Relaxed structures: SnS2

Films of SnS2 with (110) faces were cut to different thicknesses. Each has the bulk's composition, and bare surfaces. The in-plane lattice was held at the bulk's, and all atoms relaxed.

SnS2 (I-42d), relaxed in HSE06 (VASP):
{"group": "I-42d", "cell": {"a": 6.029, "c": 9.81}, "sites": [["S", "8d", 0.2339, 0.25, 0.125], ["Sn", "4a", 0, 0, 0]]}

SnS2 (I-42d), relaxed in MS0 (VASP):
{"group": "I-42d", "cell": {"a": 5.991, "c": 9.885}, "sites": [["S", "8d", 0.2391, 0.25, 0.125], ["Sn", "4a", 0, 0, 0]]}

The (110) surface of SnS2 (I-42d), 6.1 Å film, relaxed in HSE06 (VASP):
9
Lattice="6.4969 0.2419 0 -1.1435 6.4 0 0 0 17.1151" pbc="T T F"
S 3.809 4.265 6.795
S 2.131 0.507 6.928
S 5.397 1.41 7.867
Sn 2.839 2.541 8.106
Sn 2.993 5.805 8.558
Sn -0.346 6.407 9.009
S 1.301 4.148 9.248
S 2.633 1.131 10.187
S 4.671 5.335 10.32

The (110) surface of SnS2 (I-42d), 6.1 Å film, relaxed in r2SCAN (VASP):
9
Lattice="6.4835 0.1313 0 -1.2486 6.3635 0 0 0 17.1151" pbc="T T F"
S 3.77 4.236 6.786
S 2.141 0.444 6.914
S 5.419 1.386 7.913
Sn 2.836 2.494 8.114
Sn 2.849 5.739 8.558
Sn -0.466 6.31 9.001
S 1.165 4.021 9.202
S 2.638 1.061 10.201
S 4.514 5.159 10.329

The (110) surface of SnS2 (I-42d), 6.1 Å film, relaxed in MS0 (VASP):
9
Lattice="6.5045 0.2006 0 -1.1854 6.3987 0 0 0 17.1151" pbc="T T F"
S 3.791 4.272 6.786
S 2.146 0.495 6.912
S 5.412 1.413 7.886
Sn 2.872 2.521 8.131
Sn 2.94 5.795 8.558
Sn -0.38 6.357 8.984
S 1.243 4.109 9.229
S 2.631 1.098 10.203
S 4.61 5.287 10.329

The (110) surface of SnS2 (I-42d), 8.1 Å film, relaxed in HSE06 (VASP):
12
Lattice="6.4969 0.2419 0 -1.1435 6.4 0 0 0 19.1404" pbc="T T F"
S 4.492 4.445 5.453
S 2.38 0.981 6.486
Sn 3.109 3.251 6.677
S 1.72 4.063 8.455
Sn 2.113 6.426 8.509
S 5.495 0.882 8.568
S 2.247 0.761 10.572
Sn 5.361 6.546 10.631
S 4.968 4.184 10.685
Sn -0.14 3.13 12.464
S 5.628 1.101 12.654
S 1.243 4.324 13.687

The (110) surface of SnS2 (I-42d), 8.1 Å film, relaxed in r2SCAN (VASP):
12
Lattice="6.4835 0.1313 0 -1.2486 6.3635 0 0 0 19.1404" pbc="T T F"
S 4.508 4.405 5.618
S 2.352 0.898 6.476
Sn 3.065 3.174 6.746
S 1.567 3.95 8.467
Sn 1.977 6.319 8.516
S 5.477 0.805 8.562
S 2.235 0.739 10.578
Sn 5.218 6.384 10.624
S 4.809 4.015 10.673
Sn -0.177 3.108 12.395
S 5.594 0.963 12.664
S 1.267 4.34 13.523

The (110) surface of SnS2 (I-42d), 8.1 Å film, relaxed in MS0 (VASP):
12
Lattice="6.5045 0.2006 0 -1.1854 6.3987 0 0 0 19.1404" pbc="T T F"
S 4.431 4.495 5.441
S 2.392 0.926 6.441
Sn 3.081 3.22 6.654
S 1.671 4.017 8.444
Sn 2.1 6.388 8.48
S 5.533 0.851 8.582
S 2.281 0.751 10.559
S 4.923 4.118 10.697
Sn -1.152 6.287 10.66
Sn -0.171 3.12 12.486
S 5.644 1.027 12.699
S 1.179 4.395 13.699

The (110) surface of SnS2 (I-42d), 10.1 Å film, relaxed in HSE06 (VASP):
15
Lattice="6.4969 0.2419 0 -1.1435 6.4 0 0 0 21.1656" pbc="T T F"
S 4.505 4.446 5.417
S 2.382 0.98 6.43
Sn 3.116 3.25 6.633
S 1.732 4.058 8.416
S 5.477 0.919 8.512
Sn 2.105 6.421 8.456
S 2.25 0.816 10.5
Sn 6.493 0.245 10.583
S 5.034 4.27 10.665
S 5.619 1.095 12.654
Sn -0.474 3.221 12.71
S 1.756 4.088 12.749
Sn 2.839 2.907 14.533
S 4.902 4.106 14.735
S 1.966 1.296 15.748

The (110) surface of SnS2 (I-42d), 10.1 Å film, relaxed in PBEsol (VASP):
15
Lattice="6.4505 0.0068 0 -1.3633 6.3048 0 0 0 21.1656" pbc="T T F"
S 4.488 4.289 5.814
S 2.247 0.787 6.56
Sn 3.046 3.03 6.921
S 5.385 0.813 8.521
S 1.495 3.774 8.616
Sn 1.809 6.152 8.575
Sn 6.39 0.055 10.583
S 2.232 0.78 10.606
S 4.799 3.965 10.56
S 1.716 4.049 12.55
S 5.437 0.877 12.644
Sn -0.541 3.237 12.59
Sn 2.773 2.692 14.244
S 4.796 3.949 14.606
S 1.849 1.015 15.352

The (110) surface of SnS2 (I-42d), 10.1 Å film, relaxed in r2SCAN (VASP):
15
Lattice="6.4835 0.1313 0 -1.2486 6.3635 0 0 0 21.1656" pbc="T T F"
S 4.548 4.397 5.616
S 2.345 0.909 6.461
Sn 3.09 3.178 6.739
S 5.461 0.861 8.509
S 1.595 3.953 8.462
Sn 1.975 6.323 8.494
S 2.252 0.808 10.541
Sn 6.462 0.149 10.583
S 4.924 4.123 10.624
S 5.554 0.975 12.657
Sn -0.524 3.222 12.672
S 1.711 4.096 12.704
Sn 2.786 2.801 14.427
S 4.845 4.01 14.705
S 1.904 1.117 15.55

The (110) surface of SnS2 (I-42d), 10.1 Å film, relaxed in MS0 (VASP):
15
Lattice="6.5045 0.2006 0 -1.1854 6.3987 0 0 0 21.1656" pbc="T T F"
S 4.614 4.419 5.508
S 2.365 0.948 6.404
Sn 3.151 3.215 6.662
S 1.673 4.009 8.399
S 5.442 0.907 8.492
Sn 2.019 6.387 8.454
S 2.227 0.819 10.507
Sn 6.449 0.246 10.583
S 4.992 4.249 10.659
S 5.588 1.089 12.674
Sn -0.494 3.27 12.712
S 1.757 4.113 12.767
Sn 2.846 2.837 14.504
S 4.895 4.087 14.762
S 1.981 1.152 15.658
